Relaxed structures: Sr2VNbO6

Biaxial strain was applied to Sr2VNbO6 in the (001) plane. Positive strain is tensile. The atoms and the rest of the lattice relaxed, so that the only stress is the imposed one.

Sr2VNbO6 (P4/mmm), -0.75% biaxial strain in the (001) plane, spin-polarized, relaxed in PBE (Quantum ESPRESSO):
{"group": "P4/mmm", "cell": {"a": 5.587, "c": 4.001}, "sites": [["Nb", "1b", 0, 0, 0.5], ["O", "1a", 0, 0, 0], ["O", "1c", 0.5, 0.5, 0], ["O", "4k", 0.25, 0.25, 0.5], ["Sr", "2f", 0, 0.5, 0], ["V", "1d", 0.5, 0.5, 0.5]]}

Sr2VNbO6 (P4/mmm), -1.5% biaxial strain in the (001) plane, spin-polarized, relaxed in PBE (Quantum ESPRESSO):
{"group": "P4/mmm", "cell": {"a": 5.545, "c": 4.019}, "sites": [["Nb", "1b", 0, 0, 0.5], ["O", "1a", 0, 0, 0], ["O", "1c", 0.5, 0.5, 0], ["O", "4k", 0.2509, 0.2509, 0.5], ["Sr", "2f", 0, 0.5, 0], ["V", "1d", 0.5, 0.5, 0.5]]}

Sr2VNbO6 (P4/mmm), -2.25% biaxial strain in the (001) plane, spin-polarized, relaxed in PBE (Quantum ESPRESSO):
{"group": "P4/mmm", "cell": {"a": 5.502, "c": 4.038}, "sites": [["Nb", "1b", 0, 0, 0.5], ["O", "1a", 0, 0, 0], ["O", "1c", 0.5, 0.5, 0], ["O", "4k", 0.2518, 0.2518, 0.5], ["Sr", "2f", 0, 0.5, 0], ["V", "1d", 0.5, 0.5, 0.5]]}

Sr2VNbO6 (P4/mmm), -2.25% biaxial strain in the (001) plane, other dimensions held, spin-polarized, relaxed in PBE (Quantum ESPRESSO):
{"group": "P4/mmm", "cell": {"a": 5.502, "c": 3.983}, "sites": [["Nb", "1b", 0, 0, 0.5], ["O", "1a", 0, 0, 0], ["O", "1c", 0.5, 0.5, 0], ["O", "4k", 0.2518, 0.2518, 0.5], ["Sr", "2f", 0, 0.5, 0], ["V", "1d", 0.5, 0.5, 0.5]]}
